RuAl7 (Fmmm)

This crystal was built from AgAl7 (Fmmm) by replacing Ag by Ru.

How was it computed?
The geometry is from r2SCAN (our DFT code, 500 eV cutoff) under symmetry constraints. Values from PBEsol (our DFT code) follow a separate relaxation.

Computing times, on virtual CPUs of a shared Intel Xeon server
Method | k-points | One run
r2SCAN (our DFT code) | 8×8×8 | 57 s on 1 CPU
PBEsol (our DFT code) | 8×8×8 | 34 s on 1 CPU
MS-PBEl (VASP) | 8×8×8 | not given
r2SCAN+SOC (our DFT code) | 8×8×8 | 2.6 min on 1 CPU
HSE06 (our DFT code) | 7×7×7 | 82 s on 4 CPUs
One run is the wall time to compute the 8-atom cell from scratch, at fixed geometry with those k-points, plus any analysis of its bands, orbitals and charges, which differs between methods.

The resistivity is only the part that phonons cause in a perfect, ordered crystal, by the Boltzmann equation with harmonic phonons and no thermal expansion. In tests, half of 74 compounds measured 1.1 to 2 times r2SCAN's value, or 1.2 to 2.1 times PBEsol's, in part from their defects. A quarter measured more, carbides often several times as much, and a few about a third less than was computed. The mean over directions is the inverse of the mean conductivity, and is near a polycrystal's value.

Where are the atoms?
The crystal is orthorhombic (Fmmm). Its primitive cell in POSCAR format:
RuAl7
1.0
0 3.8994 5.5961
2.7418 0 5.5961
2.7418 3.8994 0
Al Ru
7 1
Direct
0.5 0.5 0.5
0.2431 0.2431 0.7569
0.7569 0.7569 0.2431
0.1224 0.1224 0.3776
0.8776 0.8776 0.6224
0.3776 0.3776 0.1224
0.6224 0.6224 0.8776
0 0 0

What does the calculation predict?
Formation energy (eV/atom): r2SCAN gives −0.244, PBEsol gives −0.215
Volume per atom (Å³): r2SCAN gives 14.96, PBEsol gives 15.02
Resistivity from phonons at 300 K (mean over directions), in μΩ cm: r2SCAN gives 16.22, PBEsol gives 17.54
Bulk modulus (GPa): PBEsol gives 117

It has no band gap in r2SCAN, and the states at the Fermi level are mainly Al p and Ru d. It has none in HSE06 either.

What is known of its stability?
At 0 K, r2SCAN finds no imaginary vibration in a supercell of 216 atoms.